Relaxed structures: Pt2AuSn4

The outermost plane of Sn on both faces of a (0001) film of Pt2AuSn4 was replaced by Al, Si or Ge. The film has 7 atoms in its cell. They relaxed, at the in-plane lattice that an earlier step gave it.

A (0001) film of Pt2AuSn4, about 9 Å thick (on the ordered crystal's own axes), relaxed in PBEsol:
7
Lattice="4.3773 0 0 -2.1886 3.7908 0 0 0 20.3115" pbc="T T F"
Sn 0 0 6.537
Pt 2.189 1.264 7.442
Sn 0 2.527 8.697
Au 2.189 1.264 10.156
Sn 0 0 11.614
Pt 2.189 1.264 12.87
Sn 0 2.527 13.775

A (0001) film of Pt2AuSn4, about 9 Å thick (on the ordered crystal's own axes), relaxed in r2SCAN:
7
Lattice="4.3773 0 0 -2.1886 3.7908 0 0 0 20.3115" pbc="T T F"
Sn 0 0 6.469
Pt 2.189 1.264 7.409
Sn 0 2.527 8.65
Au 2.189 1.264 10.156
Sn 0 0 11.661
Pt 2.189 1.264 12.902
Sn 0 2.527 13.842

A (0001) film of Pt2AuSn4, about 9 Å thick (on the ordered crystal's own axes), with Al for the outermost Sn, relaxed in PBEsol:
7
Lattice="4.3773 0 0 -2.1886 3.7908 0 0 0 20.2374" pbc="T T F"
Al 0 0 6.842
Pt 2.189 1.264 7.405
Sn 0 2.527 8.562
Au 2.189 1.264 10.119
Sn 0 0 11.675
Pt 2.189 1.264 12.833
Al 0 2.527 13.395

A (0001) film of Pt2AuSn4, about 9 Å thick (on the ordered crystal's own axes), with Al for the outermost Sn, relaxed in r2SCAN:
7
Lattice="4.3773 0 0 -2.1886 3.7908 0 0 0 20.2374" pbc="T T F"
Al 0 0 6.811
Pt 2.189 1.264 7.38
Sn 0 2.527 8.476
Au 2.189 1.264 10.119
Sn 0 0 11.761
Pt 2.189 1.264 12.858
Al 0 2.527 13.426

A (0001) film of Pt2AuSn4, about 9 Å thick (on the ordered crystal's own axes), with Si for the outermost Sn, relaxed in PBEsol:
7
Lattice="4.3773 0 0 -2.1886 3.7908 0 0 0 20.2374" pbc="T T F"
Si 0 0 6.915
Pt 2.189 1.264 7.408
Sn 0 2.527 8.61
Au 2.189 1.264 10.119
Sn 0 0 11.627
Pt 2.189 1.264 12.829
Si 0 2.527 13.322

A (0001) film of Pt2AuSn4, about 9 Å thick (on the ordered crystal's own axes), with Si for the outermost Sn, relaxed in r2SCAN:
7
Lattice="4.3773 0 0 -2.1886 3.7908 0 0 0 20.2374" pbc="T T F"
Si 0 0 6.869
Pt 2.189 1.264 7.385
Sn 0 2.527 8.568
Au 2.189 1.264 10.119
Sn 0 0 11.67
Pt 2.189 1.264 12.852
Si 0 2.527 13.368

A (0001) film of Pt2AuSn4, about 9 Å thick (on the ordered crystal's own axes), with Ge for the outermost Sn, relaxed in PBEsol:
7
Lattice="4.3773 0 0 -2.1886 3.7908 0 0 0 20.2374" pbc="T T F"
Ge 0 0 6.774
Pt 2.189 1.264 7.409
Sn 0 2.527 8.605
Au 2.189 1.264 10.119
Sn 0 0 11.633
Pt 2.189 1.264 12.828
Ge 0 2.527 13.464

A (0001) film of Pt2AuSn4, about 9 Å thick (on the ordered crystal's own axes), with Ge for the outermost Sn, relaxed in r2SCAN:
7
Lattice="4.3773 0 0 -2.1886 3.7908 0 0 0 20.2374" pbc="T T F"
Ge 0 0 6.718
Pt 2.189 1.264 7.388
Sn 0 2.527 8.555
Au 2.189 1.264 10.119
Sn 0 0 11.682
Pt 2.189 1.264 12.849
Ge 0 2.527 13.519
